Relaxed structures: Al3InN4

In Al3InN4, every In atom was replaced by Ti or Ga. Each began in the structure of Al3InN4, and the atoms and the lattice relaxed within its symmetry.

Al3InN4 (Pm-3m), relaxed in r2SCAN (VASP):
{"group": "Pm-3m", "cell": {"a": 4.249}, "sites": [["Al", "3d", 0, 0, 0.5], ["In", "1b", 0.5, 0.5, 0.5], ["N", "1a", 0, 0, 0], ["N", "3c", 0, 0.5, 0.5]]}

Al3InN4 (Pm-3m), relaxed in SCAN (VASP):
{"group": "Pm-3m", "cell": {"a": 4.246}, "sites": [["Al", "3d", 0, 0, 0.5], ["In", "1b", 0.5, 0.5, 0.5], ["N", "1a", 0, 0, 0], ["N", "3c", 0, 0.5, 0.5]]}

TiAl3N4 (Pm-3m), relaxed in r2SCAN (VASP):
{"group": "Pm-3m", "cell": {"a": 4.108}, "sites": [["Al", "3d", 0, 0, 0.5], ["N", "1a", 0, 0, 0], ["N", "3c", 0, 0.5, 0.5], ["Ti", "1b", 0.5, 0.5, 0.5]]}

TiAl3N4 (Pm-3m), relaxed in PBEsol (VASP):
{"group": "Pm-3m", "cell": {"a": 4.105}, "sites": [["Al", "3d", 0, 0, 0.5], ["N", "1a", 0, 0, 0], ["N", "3c", 0, 0.5, 0.5], ["Ti", "1b", 0.5, 0.5, 0.5]]}

Al3GaN4 (Pm-3m), relaxed in r2SCAN (VASP):
{"group": "Pm-3m", "cell": {"a": 4.088}, "sites": [["Al", "3d", 0, 0, 0.5], ["Ga", "1b", 0.5, 0.5, 0.5], ["N", "1a", 0, 0, 0], ["N", "3c", 0, 0.5, 0.5]]}

Al3GaN4 (Pm-3m), relaxed in SCAN (VASP):
{"group": "Pm-3m", "cell": {"a": 4.079}, "sites": [["Al", "3d", 0, 0, 0.5], ["Ga", "1b", 0.5, 0.5, 0.5], ["N", "1a", 0, 0, 0], ["N", "3c", 0, 0.5, 0.5]]}

TiAl3N4 (Pm-3m), held on the lattice of Al3InN4, spin-polarized, relaxed in r2SCAN (VASP):
{"group": "Pm-3m", "cell": {"a": 4.249}, "sites": [["Al", "3d", 0, 0, 0.5], ["N", "1a", 0, 0, 0], ["N", "3c", 0, 0.5, 0.5], ["Ti", "1b", 0.5, 0.5, 0.5]]}

TiAl3N4 (Pm-3m), held on the lattice of Al3InN4, spin-polarized, relaxed in PBEsol (VASP):
{"group": "Pm-3m", "cell": {"a": 4.252}, "sites": [["Al", "3d", 0, 0, 0.5], ["N", "1a", 0, 0, 0], ["N", "3c", 0, 0.5, 0.5], ["Ti", "1b", 0.5, 0.5, 0.5]]}
